Relaxed structures: CaAl2O4

Biaxial strain was applied to CaAl2O4 in the (001) plane. Positive strain is tensile. The atoms and the rest of the lattice relaxed, so that the only stress is the imposed one.

CaAl2O4 (P21/m), -1.6% biaxial strain in the (001) plane, relaxed in HSE06:
{"group": "P2_1/m", "cell": {"a": 5.459, "b": 3.706, "c": 7.095, "beta": 101.14}, "sites": [["Al", "2e", 0.1559, 0.25, 0.1129], ["Al", "2e", 0.346, 0.75, 0.8705], ["Ca", "2e", 0.231, 0.75, 0.4273], ["O", "2e", 0.0426, 0.75, 0.6965], ["O", "2e", 0.1434, 0.75, 0.0746], ["O", "2e", 0.358, 0.25, 0.9286], ["O", "2e", 0.4439, 0.25, 0.3069]]}

CaAl2O4 (P21/m), -1.6% biaxial strain in the (001) plane, relaxed in PBEsol:
{"group": "P2_1/m", "cell": {"a": 5.47, "b": 3.709, "c": 7.086, "beta": 101.15}, "sites": [["Al", "2e", 0.1561, 0.25, 0.1139], ["Al", "2e", 0.3458, 0.75, 0.8693], ["Ca", "2e", 0.2312, 0.75, 0.4281], ["O", "2e", 0.0418, 0.75, 0.6942], ["O", "2e", 0.1437, 0.75, 0.0756], ["O", "2e", 0.3579, 0.25, 0.9277], ["O", "2e", 0.444, 0.25, 0.3093]]}

CaAl2O4 (P21/m), -1.6% biaxial strain in the (001) plane, relaxed in r2SCAN:
{"group": "P2_1/m", "cell": {"a": 5.471, "b": 3.701, "c": 7.102, "beta": 101.15}, "sites": [["Al", "2e", 0.156, 0.25, 0.1131], ["Al", "2e", 0.3459, 0.75, 0.8701], ["Ca", "2e", 0.2311, 0.75, 0.4281], ["O", "2e", 0.0426, 0.75, 0.6963], ["O", "2e", 0.1434, 0.75, 0.0748], ["O", "2e", 0.3579, 0.25, 0.9285], ["O", "2e", 0.4439, 0.25, 0.3071]]}

CaAl2O4 (P21/m), -0.8% biaxial strain in the (001) plane, relaxed in HSE06:
{"group": "P2_1/m", "cell": {"a": 5.504, "b": 3.737, "c": 7.069, "beta": 101.26}, "sites": [["Al", "2e", 0.1559, 0.25, 0.1125], ["Al", "2e", 0.3462, 0.75, 0.8711], ["Ca", "2e", 0.231, 0.75, 0.4274], ["O", "2e", 0.0425, 0.75, 0.6968], ["O", "2e", 0.1434, 0.75, 0.0745], ["O", "2e", 0.358, 0.25, 0.9286], ["O", "2e", 0.4436, 0.25, 0.3067]]}

CaAl2O4 (P21/m), -0.8% biaxial strain in the (001) plane, relaxed in PBEsol:
{"group": "P2_1/m", "cell": {"a": 5.514, "b": 3.739, "c": 7.059, "beta": 101.28}, "sites": [["Al", "2e", 0.1561, 0.25, 0.1135], ["Al", "2e", 0.346, 0.75, 0.8699], ["Ca", "2e", 0.2313, 0.75, 0.4282], ["O", "2e", 0.0417, 0.75, 0.6946], ["O", "2e", 0.1437, 0.75, 0.0755], ["O", "2e", 0.3579, 0.25, 0.9277], ["O", "2e", 0.4436, 0.25, 0.3091]]}

CaAl2O4 (P21/m), -0.8% biaxial strain in the (001) plane, relaxed in r2SCAN:
{"group": "P2_1/m", "cell": {"a": 5.515, "b": 3.731, "c": 7.076, "beta": 101.27}, "sites": [["Al", "2e", 0.1559, 0.25, 0.1127], ["Al", "2e", 0.3461, 0.75, 0.8706], ["Ca", "2e", 0.2312, 0.75, 0.4281], ["O", "2e", 0.0425, 0.75, 0.6966], ["O", "2e", 0.1433, 0.75, 0.0747], ["O", "2e", 0.3579, 0.25, 0.9285], ["O", "2e", 0.4435, 0.25, 0.3069]]}

CaAl2O4 (P21/m), +0.8% biaxial strain in the (001) plane, relaxed in HSE06:
{"group": "P2_1/m", "cell": {"a": 5.593, "b": 3.797, "c": 7.021, "beta": 101.51}, "sites": [["Al", "2e", 0.1557, 0.25, 0.1118], ["Al", "2e", 0.3467, 0.75, 0.8723], ["Ca", "2e", 0.2312, 0.75, 0.4277], ["O", "2e", 0.0425, 0.75, 0.6975], ["O", "2e", 0.1433, 0.75, 0.0744], ["O", "2e", 0.358, 0.25, 0.9286], ["O", "2e", 0.4429, 0.25, 0.3062]]}

CaAl2O4 (P21/m), +0.8% biaxial strain in the (001) plane, relaxed in PBEsol:
{"group": "P2_1/m", "cell": {"a": 5.603, "b": 3.8, "c": 7.009, "beta": 101.52}, "sites": [["Al", "2e", 0.1559, 0.25, 0.1128], ["Al", "2e", 0.3465, 0.75, 0.8711], ["Ca", "2e", 0.2314, 0.75, 0.4284], ["O", "2e", 0.0416, 0.75, 0.6952], ["O", "2e", 0.1437, 0.75, 0.0754], ["O", "2e", 0.3579, 0.25, 0.9276], ["O", "2e", 0.443, 0.25, 0.3086]]}

CaAl2O4 (P21/m), +0.8% biaxial strain in the (001) plane, relaxed in r2SCAN:
{"group": "P2_1/m", "cell": {"a": 5.604, "b": 3.792, "c": 7.028, "beta": 101.52}, "sites": [["Al", "2e", 0.1558, 0.25, 0.112], ["Al", "2e", 0.3466, 0.75, 0.8718], ["Ca", "2e", 0.2313, 0.75, 0.4283], ["O", "2e", 0.0423, 0.75, 0.6972], ["O", "2e", 0.1433, 0.75, 0.0746], ["O", "2e", 0.3579, 0.25, 0.9284], ["O", "2e", 0.4429, 0.25, 0.3064]]}

CaAl2O4 (P21/m), +1.6% biaxial strain in the (001) plane, relaxed in HSE06:
{"group": "P2_1/m", "cell": {"a": 5.637, "b": 3.827, "c": 6.999, "beta": 101.63}, "sites": [["Al", "2e", 0.1556, 0.25, 0.1115], ["Al", "2e", 0.347, 0.75, 0.873], ["Ca", "2e", 0.2313, 0.75, 0.4279], ["O", "2e", 0.0425, 0.75, 0.6978], ["O", "2e", 0.1433, 0.75, 0.0744], ["O", "2e", 0.358, 0.25, 0.9286], ["O", "2e", 0.4426, 0.25, 0.3059]]}

CaAl2O4 (P21/m), +1.6% biaxial strain in the (001) plane, relaxed in PBEsol:
{"group": "P2_1/m", "cell": {"a": 5.648, "b": 3.83, "c": 6.986, "beta": 101.64}, "sites": [["Al", "2e", 0.1558, 0.25, 0.1125], ["Al", "2e", 0.3467, 0.75, 0.8718], ["Ca", "2e", 0.2315, 0.75, 0.4287], ["O", "2e", 0.0417, 0.75, 0.6956], ["O", "2e", 0.1436, 0.75, 0.0754], ["O", "2e", 0.3579, 0.25, 0.9276], ["O", "2e", 0.4427, 0.25, 0.3084]]}

CaAl2O4 (P21/m), +1.6% biaxial strain in the (001) plane, relaxed in r2SCAN:
{"group": "P2_1/m", "cell": {"a": 5.648, "b": 3.822, "c": 7.006, "beta": 101.64}, "sites": [["Al", "2e", 0.1557, 0.25, 0.1117], ["Al", "2e", 0.3469, 0.75, 0.8725], ["Ca", "2e", 0.2314, 0.75, 0.4285], ["O", "2e", 0.0423, 0.75, 0.6976], ["O", "2e", 0.1433, 0.75, 0.0746], ["O", "2e", 0.3579, 0.25, 0.9285], ["O", "2e", 0.4426, 0.25, 0.3061]]}

CaAl2O4 (P21/m), +1.6% biaxial strain in the (001) plane, other dimensions held, relaxed in HSE06:
{"group": "P2_1/m", "cell": {"a": 5.637, "b": 3.827, "c": 7.049, "beta": 101.56}, "sites": [["Al", "2e", 0.1555, 0.25, 0.1114], ["Al", "2e", 0.347, 0.75, 0.8731], ["Ca", "2e", 0.2312, 0.75, 0.4275], ["O", "2e", 0.0429, 0.75, 0.6985], ["O", "2e", 0.1431, 0.75, 0.074], ["O", "2e", 0.3581, 0.25, 0.9296], ["O", "2e", 0.4427, 0.25, 0.3054]]}

CaAl2O4 (P21/m), +1.6% biaxial strain in the (001) plane, other dimensions held, relaxed in PBEsol:
{"group": "P2_1/m", "cell": {"a": 5.648, "b": 3.83, "c": 7.038, "beta": 101.58}, "sites": [["Al", "2e", 0.1557, 0.25, 0.1124], ["Al", "2e", 0.3467, 0.75, 0.8719], ["Ca", "2e", 0.2315, 0.75, 0.4284], ["O", "2e", 0.0421, 0.75, 0.6963], ["O", "2e", 0.1434, 0.75, 0.075], ["O", "2e", 0.358, 0.25, 0.9287], ["O", "2e", 0.4428, 0.25, 0.3078]]}

CaAl2O4 (P21/m), +1.6% biaxial strain in the (001) plane, other dimensions held, relaxed in r2SCAN:
{"group": "P2_1/m", "cell": {"a": 5.648, "b": 3.822, "c": 7.056, "beta": 101.57}, "sites": [["Al", "2e", 0.1556, 0.25, 0.1116], ["Al", "2e", 0.3469, 0.75, 0.8726], ["Ca", "2e", 0.2313, 0.75, 0.4282], ["O", "2e", 0.0427, 0.75, 0.6982], ["O", "2e", 0.143, 0.75, 0.0742], ["O", "2e", 0.3581, 0.25, 0.9295], ["O", "2e", 0.4426, 0.25, 0.3056]]}
